Relaxed structures: Li5NBr2

Films of Li5NBr2 with (010) faces were cut to different thicknesses. Each has the bulk's composition, and bare surfaces. The in-plane lattice was held at the bulk's, and all atoms relaxed.

The (010) surface of Li5NBr2 (Immm), 6.0 Å film, relaxed in PBEsol:
16
Lattice="3.8696 0 0 0 11.6365 0 0 0 18.5893" pbc="T T F"
Li 0 4.397 7.15
Li 0 7.239 7.15
Br 0 2.057 7.53
Br 0 9.579 7.53
N 0 5.818 8.329
Li 1.935 5.818 8.542
Li 1.935 1.418 8.908
Li 1.935 10.219 8.908
Li 0 4.4 9.681
Li 0 7.236 9.681
Li 0 0 10.048
N 1.935 0 10.26
Br 1.935 3.761 11.059
Br 1.935 7.876 11.059
Li 1.935 1.421 11.439
Li 1.935 10.216 11.439

The (010) surface of Li5NBr2 (Immm), 9.0 Å film, relaxed in PBEsol:
24
Lattice="3.8696 0 0 0 11.6365 0 0 0 21.5783" pbc="T T F"
Li 0 4.31 6.786
Li 0 7.327 6.786
Br 0 2.133 7.831
Br 0 9.503 7.831
N 0 5.818 7.874
Li 1.935 5.818 8.054
Li 0 4.354 9.192
Li 0 7.283 9.192
Li 1.935 1.37 9.426
Li 1.935 10.266 9.426
Li 0 0 10.789
N 1.935 0 10.789
Br 1.935 3.892 10.789
Br 1.935 7.745 10.789
Li 1.935 1.37 12.152
Li 1.935 10.266 12.152
Li 0 4.354 12.387
Li 0 7.283 12.387
Li 1.935 5.818 13.525
Br 0 2.133 13.747
N 0 5.818 13.705
Br 0 9.503 13.747
Li 0 4.31 14.792
Li 0 7.327 14.792

The (010) surface of Li5NBr2 (Immm), 12.0 Å film, relaxed in PBEsol:
32
Lattice="3.8696 0 0 0 11.6365 0 0 0 24.5674" pbc="T T F"
Li 0 4.363 6.885
Li 0 7.274 6.885
Br 0 2.143 7.756
Br 0 9.493 7.756
N 0 5.818 8.027
Li 1.935 5.818 8.23
Li 1.935 1.379 9.225
Li 1.935 10.258 9.225
Li 0 4.335 9.326
Li 0 7.302 9.326
Li 0 0 10.522
N 1.935 0 10.564
Br 1.935 3.858 10.908
Br 1.935 7.778 10.908
Li 1.935 1.378 11.874
Li 1.935 10.259 11.874
Li 0 4.441 12.694
Li 0 7.196 12.694
Br 0 1.96 13.659
Br 0 9.676 13.659
N 0 5.818 14.004
Li 1.935 5.818 14.045
Li 1.935 1.484 15.241
Li 1.935 10.153 15.241
Li 0 4.44 15.342
Li 0 7.197 15.342
Li 0 0 16.337
N 1.935 0 16.54
Br 1.935 3.675 16.811
Br 1.935 7.961 16.811
Li 1.935 1.456 17.683
Li 1.935 10.181 17.683

The (010) surface of Li5NBr2 (Immm), 14.9 Å film, relaxed in PBEsol:
40
Lattice="3.8696 0 0 0 11.6365 0 0 0 27.5565" pbc="T T F"
Li 0 4.338 6.839
Li 0 7.298 6.839
Br 0 2.134 7.785
Br 0 9.503 7.785
N 0 5.818 7.959
Li 1.935 5.818 8.15
Li 1.935 1.381 9.324
Li 0 4.334 9.259
Li 0 7.302 9.259
Li 1.935 10.255 9.324
Li 0 0 10.64
N 1.935 0 10.674
Br 1.935 3.825 10.839
Br 1.935 7.812 10.839
Li 1.935 1.372 12.004
Li 1.935 10.264 12.004
Li 0 4.413 12.505
Li 0 7.224 12.505
Br 0 2.011 13.778
N 0 5.818 13.778
Li 1.935 5.818 13.778
Br 0 9.625 13.778
Li 0 4.413 15.051
Li 0 7.224 15.051
Li 1.935 1.372 15.553
Li 1.935 10.264 15.553
Br 1.935 3.825 16.718
Br 1.935 7.812 16.718
Li 0 0 16.917
N 1.935 0 16.883
Li 1.935 1.381 18.232
Li 1.935 10.255 18.232
Li 0 4.334 18.297
Li 0 7.302 18.297
Li 1.935 5.818 19.407
N 0 5.818 19.598
Br 0 2.134 19.771
Br 0 9.503 19.771
Li 0 4.338 20.718
Li 0 7.298 20.718
